MgHg3S4 (Amm2)

MgHg3S4 was built from MgCd3S4 (Amm2; itself made from CdS by substitution) by replacing Cd by Hg.

How was it computed?
We optimised the atoms and lattice with plane-wave PBE in ABINIT, keeping the symmetry. We then ran the hybrid PBE0@PBE (GPAW) on the result. For comparison we relaxed it with the machine-learned potential PET-MAD-S 1.6.

Computing times, on virtual CPUs of a shared server
Method | k-points | One run
PBE (ABINIT) | 6×4×4 | not given
SCAN (GPAW) | 6×4×4 | 5.9 min on 2 CPUs
PBE0@PBE (GPAW) | 4×2×2 | 2.2 min on 2 CPUs
PET-MAD-S 1.6 | n/a | under 1 s on 1 CPU
One run is the wall time to compute the 8-atom cell from scratch, at fixed geometry with those k-points, plus any analysis of its bands, orbitals and charges, which differs between methods.

Spin-orbit coupling is left out of the properties listed below, though the crystal holds Hg. The formation energy's elemental references include the S8 molecule.

What does the calculation predict?
Property | Method and value
Band gap (eV) | PBE gives 0.15, PBE0@PBE gives 1.72
Formation energy (eV/atom) | PBE gives −0.460, PET-MAD-S 1.6 gives −0.581
Volume per atom (Å³) | PBE gives 25.85, PET-MAD-S 1.6 gives 25.26
Bulk modulus (GPa) | PET-MAD-S 1.6 gives 55

The PBE gap is so narrow that the bands may be crossed or inverted. In GPAW, PBE gives a band gap of 0.23 eV.

What is known of its stability?
At 0 K, PET-MAD-S 1.6 finds no imaginary vibration in a supercell of 16 atoms.

Where are the atoms?
data_MgHg3S4
_symmetry_space_group_name_H-M 'Amm2'
_symmetry_Int_Tables_number 38
_cell_length_a 4.197
_cell_length_b 8.36
_cell_length_c 11.789
_cell_angle_alpha 90
_cell_angle_beta 90
_cell_angle_gamma 90
loop_
_atom_site_label
_atom_site_fract_x
_atom_site_fract_y
_atom_site_fract_z
Mg1 0 0 0.5024
S1 0.5 0 0.6172
S2 0 0.2417 0.3787
S3 0.5 0 0.1243
Hg1 0 0 0.9981
Hg2 0.5 0.2524 0.2503

Mg has 4 S at 2.49 to 2.50 Å; Hg has 4 S at 2.57 to 2.60 Å.